Relaxed structures: CuAlTe2

In CuAlTe2, one Al atom in 8 was replaced by Ti, Co or In. All runs used one cell of 32 atoms, in which the atoms and the lattice relaxed.

Ti substituting for Al in CuAlTe2 (I-42d), 1 in 8, spin-polarized, relaxed in r2SCAN (VASP):
{"group": "I-4", "cell": {"a": 8.542, "c": 24.139}, "sites": [["Al", "2b", 0, 0, 0.5], ["Al", "2c", 0, 0.5, 0.25], ["Al", "2d", 0, 0.5, 0.75], ["Al", "8g", 0.2462, 0.2477, 0.6259], ["Cu", "4e", 0, 0, 0.2478], ["Cu", "4f", 0, 0.5, 0.5009], ["Cu", "8g", 0.2479, 0.2486, 0.3743], ["Te", "8g", 0.0028, 0.257, 0.9349], ["Te", "8g", 0.0031, 0.7523, 0.1869], ["Te", "8g", 0.0042, 0.2541, 0.4379], ["Te", "8g", 0.0055, 0.7567, 0.689], ["Ti", "2a", 0, 0, 0]]}

Ti substituting for Al in CuAlTe2 (I-42d), 1 in 8, spin-polarized, relaxed in PBEsol (VASP):
{"group": "I-4", "cell": {"a": 8.487, "c": 24.001}, "sites": [["Al", "2b", 0, 0, 0.5], ["Al", "2c", 0, 0.5, 0.25], ["Al", "2d", 0, 0.5, 0.75], ["Al", "8g", 0.2466, 0.2484, 0.6255], ["Cu", "4e", 0, 0, 0.2479], ["Cu", "4f", 0, 0.5, 0.5006], ["Cu", "8g", 0.2482, 0.7515, 0.6255], ["Te", "8g", 0.0052, 0.2572, 0.936], ["Te", "8g", 0.0055, 0.7546, 0.1868], ["Te", "8g", 0.0065, 0.2561, 0.4378], ["Te", "8g", 0.0074, 0.7585, 0.6889], ["Ti", "2a", 0, 0, 0]]}

Co substituting for Al in CuAlTe2 (I-42d), 1 in 8, spin-polarized, relaxed in r2SCAN (VASP):
{"group": "I-4", "cell": {"a": 8.506, "c": 24.016}, "sites": [["Al", "2b", 0, 0, 0.5], ["Al", "2c", 0, 0.5, 0.25], ["Al", "2d", 0, 0.5, 0.75], ["Al", "8g", 0.2455, 0.7491, 0.8763], ["Co", "2a", 0, 0, 0], ["Cu", "4e", 0, 0, 0.2495], ["Cu", "4f", 0, 0.5, 0.5023], ["Cu", "8g", 0.2477, 0.2511, 0.8754], ["Te", "8g", 0.004, 0.7542, 0.187], ["Te", "8g", 0.004, 0.2552, 0.4377], ["Te", "8g", 0.0042, 0.755, 0.6875], ["Te", "8g", 0.0061, 0.2483, 0.939]]}

Co substituting for Al in CuAlTe2 (I-42d), 1 in 8, spin-polarized, relaxed in PBEsol (VASP):
{"group": "I-4", "cell": {"a": 8.437, "c": 23.821}, "sites": [["Al", "2b", 0, 0, 0.5], ["Al", "2c", 0, 0.5, 0.25], ["Al", "2d", 0, 0.5, 0.75], ["Al", "8g", 0.2434, 0.7502, 0.877], ["Co", "2a", 0, 0, 0], ["Cu", "4e", 0, 0, 0.2506], ["Cu", "4f", 0, 0.5, 0.5026], ["Cu", "8g", 0.247, 0.25, 0.8759], ["Te", "8g", 0.0057, 0.2579, 0.4378], ["Te", "8g", 0.006, 0.7573, 0.1872], ["Te", "8g", 0.0063, 0.7558, 0.6866], ["Te", "8g", 0.0094, 0.2443, 0.9411]]}

In substituting for Al in CuAlTe2 (I-42d), 1 in 8, relaxed in r2SCAN (VASP):
{"group": "I-4", "cell": {"a": 8.582, "c": 24.111}, "sites": [["Al", "2b", 0, 0, 0.5], ["Al", "2c", 0, 0.5, 0.25], ["Al", "2d", 0, 0.5, 0.75], ["Al", "8g", 0.2471, 0.2477, 0.626], ["Cu", "4e", 0, 0, 0.2473], ["Cu", "4f", 0, 0.5, 0.0002], ["Cu", "8g", 0.2463, 0.2474, 0.3735], ["In", "2a", 0, 0, 0], ["Te", "8g", 0.0034, 0.7519, 0.1868], ["Te", "8g", 0.0037, 0.2536, 0.4376], ["Te", "8g", 0.0038, 0.7571, 0.6895], ["Te", "8g", 0.0048, 0.2661, 0.9334]]}

In substituting for Al in CuAlTe2 (I-42d), 1 in 8, relaxed in PBEsol (VASP):
{"group": "I-4", "cell": {"a": 8.525, "c": 23.982}, "sites": [["Al", "2b", 0, 0, 0.5], ["Al", "2c", 0, 0.5, 0.25], ["Al", "2d", 0, 0.5, 0.75], ["Al", "8g", 0.2474, 0.248, 0.6259], ["Cu", "4e", 0, 0, 0.2474], ["Cu", "4f", 0, 0.5, 0.0002], ["Cu", "8g", 0.246, 0.2471, 0.3737], ["In", "2a", 0, 0, 0], ["Te", "8g", 0.0056, 0.2558, 0.4376], ["Te", "8g", 0.0057, 0.7591, 0.6894], ["Te", "8g", 0.0059, 0.754, 0.1868], ["Te", "8g", 0.0071, 0.2677, 0.9335]]}
